Relaxed structures: Ba3SrNb2O9

Shear strain was applied to Ba3SrNb2O9 between [1-100] and [11-20]. The strain is the decrease of the right angle between them, in hundredths of a radian. Indices refer to the conventional cell of the ordered crystal (P-3m1). Only the atoms relaxed in the strained cells.

Ba3SrNb2O9 (P-3m1), relaxed in r2SCAN (VASP):
{"group": "P-3m1", "cell": {"a": 5.984, "c": 7.705}, "sites": [["Ba", "1a", 0, 0, 0], ["Ba", "2d", "1/3", "2/3", 0.7058], ["Nb", "2d", "1/3", "2/3", 0.168], ["O", "3e", 0, 0.5, 0], ["O", "6i", 0.1757, 0.3514, 0.2977], ["Sr", "1b", 0, 0, 0.5]]}

Ba3SrNb2O9 (P-3m1), +2.25% shear strain between [1-100] and [11-20], relaxed in PBE (VASP):
{"group": "P-1", "cell": {"a": 5.925, "b": 5.984, "c": 7.803, "alpha": 90.0, "beta": 90.0, "gamma": 119.03}, "sites": [["Ba", "1a", 0, 0, 0], ["Ba", "2i", 0.3331, 0.6665, 0.2821], ["Nb", "2i", 0.3333, 0.6663, 0.8304], ["O", "1c", 0, 0.5, 0], ["O", "1d", 0.5, 0, 0], ["O", "1e", 0.5, 0.5, 0], ["O", "2i", 0.1732, 0.8245, 0.7078], ["O", "2i", 0.1784, 0.3553, 0.7038], ["O", "2i", 0.3524, 0.1781, 0.2945], ["Sr", "1b", 0, 0, 0.5]]}

Ba3SrNb2O9 (P-3m1), +4.5% shear strain between [1-100] and [11-20], relaxed in PBE (VASP):
{"group": "P-1", "cell": {"a": 5.867, "b": 5.985, "c": 7.803, "alpha": 90.0, "beta": 90.0, "gamma": 118.05}, "sites": [["Ba", "1a", 0, 0, 0], ["Ba", "2i", 0.3327, 0.6663, 0.2822], ["Nb", "2i", 0.3329, 0.6658, 0.8303], ["O", "1c", 0, 0.5, 0], ["O", "1d", 0.5, 0, 0], ["O", "1e", 0.5, 0.5, 0], ["O", "2i", 0.1693, 0.8244, 0.71], ["O", "2i", 0.1802, 0.3577, 0.7022], ["O", "2i", 0.3536, 0.1806, 0.2955], ["Sr", "1b", 0, 0, 0.5]]}

Ba3SrNb2O9 (P-3m1), +6.75% shear strain between [1-100] and [11-20], relaxed in PBE (VASP) (doubtful):
{"group": "P-1", "cell": {"a": 5.809, "b": 5.987, "c": 7.803, "alpha": 90.0, "beta": 90.0, "gamma": 117.07}, "sites": [["Ba", "1a", 0, 0, 0], ["Ba", "2i", 0.3316, 0.6653, 0.2824], ["Nb", "2i", 0.3324, 0.6651, 0.8301], ["O", "1c", 0, 0.5, 0], ["O", "1d", 0.5, 0, 0], ["O", "1e", 0.5, 0.5, 0], ["O", "2i", 0.1633, 0.8224, 0.7123], ["O", "2i", 0.1828, 0.3599, 0.7008], ["O", "2i", 0.3555, 0.1821, 0.2969], ["Sr", "1b", 0, 0, 0.5]]}

Ba3SrNb2O9 (P-3m1), +6.75% shear strain between [1-100] and [11-20], relaxed in r2SCAN (VASP):
{"group": "P-1", "cell": {"a": 5.81, "b": 5.988, "c": 7.702, "alpha": 90.0, "beta": 90.0, "gamma": 117.07}, "sites": [["Ba", "1a", 0, 0, 0], ["Ba", "2i", 0.3275, 0.6616, 0.2966], ["Nb", "2i", 0.3314, 0.6656, 0.8317], ["O", "1c", 0, 0.5, 0], ["O", "1d", 0.5, 0, 0], ["O", "1e", 0.5, 0.5, 0], ["O", "2i", 0.1351, 0.7979, 0.7105], ["O", "2i", 0.1969, 0.3584, 0.6976], ["O", "2i", 0.3624, 0.163, 0.305], ["Sr", "1b", 0, 0, 0.5]]}
